Relaxed structures: Hf5ZrN6

One point defect at a time was put into Hf5ZrN6: Zr vacancy; N interstitial. The perfect cell has 48 atoms. Its lattice was held, and the atoms relaxed.

Hf5ZrN6 (R32), relaxed in r2SCAN:
{"group": "R32", "cell": {"a": 5.457, "c": 16.314}, "sites": [["Hf", "6c", 0, 0, 0.1666], ["Hf", "9d", 0, 0.3338, 0], ["N", "18f", 0.0003, 0.6635, 0.5838], ["Zr", "3b", 0, 0, 0.5]]}

Hf5ZrN6 (R32), relaxed in PBEsol:
{"group": "R32", "cell": {"a": 5.427, "c": 16.203}, "sites": [["Hf", "6c", 0, 0, 0.1666], ["Hf", "9d", 0, 0.3338, 0], ["N", "18f", 0.0003, 0.664, 0.5837], ["Zr", "3b", 0, 0, 0.5]]}

A neutral Zr vacancy in Hf5ZrN6 (R32), 48-atom cell, relaxed in r2SCAN:
{"group": "R32", "cell": {"a": 10.915, "c": 16.314}, "sites": [["Hf", "6c", 0, 0, 0.1671], ["Hf", "9d", 0, 0.3304, 0], ["Hf", "9d", 0, 0.8316, 0], ["Hf", "18f", 0.0002, 0.8371, 0.6643], ["Hf", "18f", 0.005, 0.4987, 0.1654], ["N", "18f", 0.0003, 0.6725, 0.4169], ["N", "18f", 0.0004, 0.1742, 0.5858], ["N", "18f", 0.0013, 0.1651, 0.0831], ["N", "18f", 0.0017, 0.1676, 0.2499], ["Zr", "9e", 0, 0.5022, 0.5]]}

A neutral Zr vacancy in Hf5ZrN6 (R32), 48-atom cell, relaxed in PBEsol:
{"group": "R32", "cell": {"a": 10.854, "c": 16.203}, "sites": [["Hf", "6c", 0, 0, 0.1672], ["Hf", "9d", 0, 0.3307, 0], ["Hf", "9d", 0, 0.8319, 0], ["Hf", "18f", 0.0002, 0.8365, 0.3357], ["Hf", "18f", 0.0054, 0.4995, 0.1656], ["N", "18f", 0.0003, 0.6711, 0.4168], ["N", "18f", 0.0005, 0.1733, 0.5856], ["N", "18f", 0.0011, 0.1653, 0.0832], ["N", "18f", 0.0013, 0.1674, 0.2499], ["Zr", "9e", 0, 0.5019, 0.5]]}

A neutral N interstitial in Hf5ZrN6 (R32), 48-atom cell, relaxed in r2SCAN:
49
Lattice="0 6.3015 5.4379 -5.4573 -3.1507 5.4379 5.4573 -3.1507 5.4379" pbc="T T T"
Zr 2.729 -1.587 2.743
Hf -0.018 0.031 2.685
N 0.841 -1.542 4.067
N -1.82 0.053 4.051
N 0.902 1.591 4.058
Hf -3.63 -3.13 5.425
Hf -0.948 -1.539 5.422
Hf 1.789 0.024 5.387
Hf -0.924 1.616 5.41
Hf 1.664 -3.118 5.53
N 3.629 -3.091 6.715
N 0.851 1.625 6.739
N -1.823 3.18 6.736
N -1.837 -3.115 6.786
N -4.511 -1.565 6.786
N 0.864 -1.531 6.781
N -1.855 0.034 6.762
N 3.6 0.031 6.761
N 0.87 4.764 6.759
Hf 2.625 1.503 7.996
Zr 2.735 -4.675 8.114
Hf -2.747 -1.553 8.131
Hf 2.707 -1.553 8.13
Zr -0.046 0.024 8.118
Hf -2.728 1.607 8.117
Hf -0.042 3.197 8.117
Hf -0.022 -3.107 8.158
N 0.956 -4.657 9.505
N -1.822 -3.087 9.512
N 0.901 -1.556 9.496
N -1.865 0.027 9.505
N 3.592 0.015 9.479
N -4.525 1.623 9.487
N 0.815 1.59 9.493
N 3.04 2.83 9.498
N -1.829 3.169 9.497
N 4.22 3.512 9.496
Hf 1.801 0.024 10.818
Hf 4.515 1.637 10.8
Hf 1.825 -3.11 10.857
Hf -0.924 -1.534 10.851
Hf -3.66 0.034 10.855
Hf -0.955 1.588 10.861
Hf -0.844 -4.586 10.979
N 0.937 -1.556 12.181
N -1.832 0.005 12.246
N 0.872 1.611 12.201
Hf 0.122 0.028 13.444
Zr -0.007 -3.113 13.586

A neutral N interstitial in Hf5ZrN6 (R32), 48-atom cell, relaxed in PBEsol:
49
Lattice="0 6.2664 5.401 -5.4269 -3.1332 5.401 5.4269 -3.1332 5.401" pbc="T T T"
Zr 2.714 -1.579 2.723
Hf -0.016 0.031 2.667
N 0.838 -1.533 4.038
N -1.811 0.05 4.02
N 0.895 1.585 4.029
Hf 1.779 0.021 5.349
Hf -3.615 -3.111 5.386
Hf -0.945 -1.53 5.383
Hf -0.921 1.607 5.37
Hf 1.651 -3.1 5.492
N -1.829 -3.1 6.742
N 3.605 -3.072 6.672
N -4.484 -1.548 6.744
N 0.856 -1.519 6.74
N -1.842 0.034 6.718
N 3.584 0.031 6.716
N 0.842 1.609 6.692
N -1.813 3.164 6.693
N 0.87 4.735 6.716
Hf 2.607 1.492 7.942
Zr 2.722 -4.65 8.059
Hf -0.025 -3.095 8.104
Hf -2.731 -1.544 8.078
Hf 2.691 -1.544 8.075
Zr -0.047 0.023 8.068
Hf -2.711 1.597 8.064
Hf -0.037 3.177 8.064
N 0.949 -4.635 9.437
N -1.815 -3.073 9.447
N 0.894 -1.545 9.43
N -1.852 0.027 9.44
N 3.577 0.016 9.412
N -4.5 1.612 9.421
N 0.813 1.582 9.428
N 3.023 2.818 9.432
N -1.82 3.154 9.431
N 4.192 3.493 9.43
Hf 1.795 0.029 10.743
Hf 4.49 1.631 10.729
Hf 1.817 -3.093 10.779
Hf -0.918 -1.525 10.775
Hf -3.64 0.034 10.78
Hf -0.952 1.581 10.788
Hf -0.835 -4.559 10.904
N 0.931 -1.55 12.096
N 0.87 1.602 12.12
N -1.82 0.002 12.163
Hf 0.124 0.028 13.353
Zr -0.008 -3.092 13.496
